Relaxed structures: TaW3Si8

One point defect at a time was put into TaW3Si8: Si vacancy (next to 5 Si, 2 Ta and 3 W); Si vacancy (next to 5 Si, 1 Ta and 4 W); W vacancy (site 1 of 2). The perfect cell has 24 atoms. Its lattice was held, and the atoms relaxed.

A neutral Si vacancy (next to 5 Si, 2 Ta and 3 W) in TaW3Si8 (Pmmm), 24-atom cell, relaxed in PBE (VASP):
23
Lattice="6.4795 0 0 0 -6.4887 0 -3.2397 0 -7.9518" pbc="T T T"
W -3.202 -6.438 -7.925
W -0.038 -6.438 -7.925
Si 1.62 -1.565 -6.712
Si -1.62 -4.906 -6.615
Si 1.62 -4.898 -6.613
Si -1.62 -1.581 -6.596
Si 0.012 -6.486 -5.287
Si 3.228 -6.486 -5.287
Si 0.022 -3.25 -5.284
Si 3.218 -3.25 -5.284
W -1.62 -4.869 -3.993
W 1.62 -4.876 -3.952
W -1.62 -1.625 -4.026
W 1.62 -1.615 -4.008
Si -0.038 -3.213 -2.657
Si 3.277 -3.213 -2.657
Si -0.061 -0.07 -2.619
Si 3.301 -0.07 -2.619
Si 1.62 -4.898 -1.367
Si 4.86 -4.908 -1.332
Si 1.62 -1.584 -1.33
Ta 0.019 -3.257 0
Ta 3.22 -3.257 0

A neutral Si vacancy (next to 5 Si, 1 Ta and 4 W) in TaW3Si8 (Pmmm), 24-atom cell, relaxed in PBE (VASP):
23
Lattice="6.4795 0 0 0 -6.4887 0 -3.2397 0 -7.9518" pbc="T T T"
W 0 0 -7.935
Si -1.625 -4.891 -6.592
Si 1.625 -4.891 -6.592
Si -1.625 -1.597 -6.592
Si 1.625 -1.597 -6.592
Si 0 -3.244 -5.266
Si 0 0 -5.305
Si 3.24 0 -5.278
W -1.587 -4.909 -3.96
W 1.587 -4.909 -3.96
W -1.587 -1.58 -3.96
W 1.587 -1.58 -3.96
Si 3.24 -3.244 -2.813
Si 0 -3.244 -2.658
Si 0 0 -2.659
Si 3.24 0 -2.667
Si 1.632 -4.893 -1.343
Si 4.847 -4.893 -1.343
Si 1.632 -1.596 -1.343
Si 4.847 -1.596 -1.343
Ta 0 -3.244 -0.008
Ta 3.24 -3.244 -0.016
W 0 0 -0.006

A neutral W vacancy (site 1 of 2) in TaW3Si8 (Pmmm), 24-atom cell, relaxed in PBE (VASP):
{"group": "Cmmm", "cell": {"a": 6.479, "b": 15.904, "c": 6.489}, "sites": [["Si", "4i", 0, 0.1679, 0], ["Si", "4i", 0, 0.3329, 0], ["Si", "4j", 0, 0.1688, 0.5], ["Si", "4j", 0, 0.3339, 0.5], ["Si", "16r", 0.2437, 0.0826, 0.2401], ["Ta", "2c", 0, 0.5, 0.5], ["Ta", "2d", 0, 0, 0.5], ["W", "2b", 0, 0.5, 0], ["W", "8m", 0.25, 0.25, 0.2473]]}
